Crystal record: Mn9CrV2O16 (C2/m)

The starting structure is that of VMn5O8 (C2/m), with the Mn on one of its sites replaced by Cr.

Method
VASP relaxed the atoms and the lattice in PBE+U, with PBE PAW potentials (O, V_pv, Cr_pv, Mn_pv), a 520 eV cutoff, Gaussian smearing of 0.05 eV, U = 3.25 eV on V d, U = 3.7 eV on Cr d, U = 3.9 eV on Mn d and 4×4×4 k-points along the computed cell's own vectors. r2SCAN was run once at that geometry, with no U, from the same starting spins. Its potential for Cr has the 3p shell in the core. The spins are collinear and spin–orbit coupling is left out, so no moment has an orbital part. An atom's moment is the part within a sphere round it, so the atoms' moments needn't add up to the cell's. In a test, such moments on V to Ni lay typically 0.2 to 0.4 μB from measured ordered moments. In a test, a search of spin orders like the one below ended with antiparallel spins for three in four known antiferromagnets, and with parallel ones for seven in eight ferromagnets.

Computing times, on virtual CPUs of a shared Intel Xeon server
Method | k-points | Work | Runs | Total CPU time
PBE+U (VASP) | 4×4×4 | 1 cell of 28 atoms, relaxed | 6 | 11 h
r2SCAN (VASP) | 4×4×4 | 1 cell of 28 atoms, fixed geometry | 1 | 4.2 h
A total includes any relaxation, mostly from another method's geometry, and further runs for band edges, spin states, other properties or references, whose cells and meshes can differ.

The PBE+U formation energy is against the pure elements, each relaxed by the same method but with no U on V, Cr or Mn. It includes the fitted corrections of Wang et al. (2021) that the Materials Project uses: −0.687 eV for each O, −1.700 eV for each V, −1.999 eV for each Cr and −1.668 eV for each Mn. In a test on known compounds, such values lay typically 0.05 eV per atom from measured enthalpies, and over 0.18 in one case of ten. It doesn't show whether the crystal is stable against other compounds.

Structure
The crystal is monoclinic, C2/m (No. 12), with a = 19.935 Å, b = 6.349 Å, c = 5.417 Å, β = 101.3°. These and the sites are of the conventional cell, and the computed one has 28 atoms.

Element | Site | Position | Spin moment in PBE+U (μB) | Spin moment in r2SCAN (μB)
O | 8j | 0.3172, 0.2740, 0.3676 | 0.00 | 0.01
O | 8j | 0.4422, 0.2257, 0.1128 | 0.04 | 0.02
O | 4i | 0.5654, 0, 0.3625 | 0.08 | 0.11
O | 4i | 0.0572, 0, 0.3267 | 0.12 | 0.13
O | 4i | 0.1856, 0, 0.0855 | −0.02 | −0.01
O | 4i | 0.6943, 0, 0.1340 | 0.00 | 0.01
V | 4i | 0.7866, 0, 0.1995 | 0.17 | 0.22
Cr | 2b | 0, 1/2, 0 | −2.95 | −2.89
Mn | 4i | 0.3697, 0, 0.2504 | −4.58 | −4.47
Mn | 4h | 0, 0.2440, 1/2 | 4.62 | 4.53
Mn | 8j | 0.1317, 0.2435, 0.2436 | 4.59 | 4.48
Mn | 2a | 0, 0, 0 | −3.99 | −3.86

Results
Property | Method and value
Net spin moment of the 28-atom cell | PBE+U gives 13.00 μB, r2SCAN gives 13.00 μB
Formation energy | PBE+U gives −2.170 eV/atom
Volume | PBE+U gives 12.01 Å³ per atom

In PBE+U the state given has antiparallel spins that don't cancel, and a gap at the computed k-points. Its spins started with sizes of 3 μB on V, 4 μB on Cr and 5 μB on Mn. The crystal was first relaxed from a start with parallel spins, and two other patterns of signs were then tried at that geometry. The lower lay 23 meV per atom of Cr, Mn or V below the first state, so it was relaxed in its turn and is the one given. The first had parallel spins, with a net moment of 47.00 μB for this cell. An order that wasn't tried may lie lower. The relaxation kept the symmetry of the atoms and their starting spins. Any distortions of under 0.02 Å were then averaged out.